Relaxed structures: W2MoTe2SSe3

Biaxial strain was applied to a sheet of W2MoTe2SSe3 in its plane. Positive strain is tensile. Only the atoms relaxed in the strained cells.

A sheet of W2MoTe2SSe3, -1.5% biaxial strain in its plane, relaxed in PBE (VASP):
9
Lattice="8.7433 -0.008 0 -0.6286 3.2634 0 0 0 16.6165" pbc="T T F"
Te 0.578 1.804 6.35
Se 3.816 0.735 6.578
S 6.206 2.888 6.857
W 2.52 2.178 8.234
W 5.617 1.082 8.343
Mo 8.094 3.251 8.3
Se 0.665 1.82 9.916
Se 3.696 0.712 9.954
Te 6.258 2.898 10.285

A sheet of W2MoTe2SSe3, -0.75% biaxial strain in its plane, relaxed in PBE (VASP):
9
Lattice="8.8099 -0.008 0 -0.6334 3.2882 0 0 0 16.6165" pbc="T T F"
Te 0.584 1.818 6.361
Se 3.845 0.741 6.587
S 6.252 2.909 6.866
W 2.541 2.195 8.235
W 5.658 1.09 8.343
Mo 8.154 3.276 8.3
Se 3.725 0.717 9.945
Se 0.67 1.834 9.905
Te 6.304 2.919 10.275

A sheet of W2MoTe2SSe3, +0.75% biaxial strain in its plane, relaxed in PBE (VASP):
9
Lattice="8.9431 -0.0082 0 -0.643 3.3379 0 0 0 16.6165" pbc="T T F"
Te 0.597 1.846 6.382
Se 3.901 0.751 6.605
S 6.344 2.953 6.884
W 2.583 2.229 8.237
W 5.742 1.106 8.344
Mo 8.275 3.325 8.298
Se 3.783 0.729 9.928
Se 0.681 1.862 9.884
Te 6.396 2.963 10.256

A sheet of W2MoTe2SSe3, +1.5% biaxial strain in its plane, relaxed in PBE (VASP):
9
Lattice="9.0096 -0.0082 0 -0.6478 3.3628 0 0 0 16.6165" pbc="T T F"
Te 0.603 1.86 6.392
Se 3.929 0.757 6.614
S 6.391 2.975 6.893
W 2.605 2.246 8.237
W 5.784 1.114 8.343
Mo 8.335 3.349 8.298
Se 3.813 0.734 9.92
Se 0.686 1.876 9.874
Te 6.442 2.985 10.246
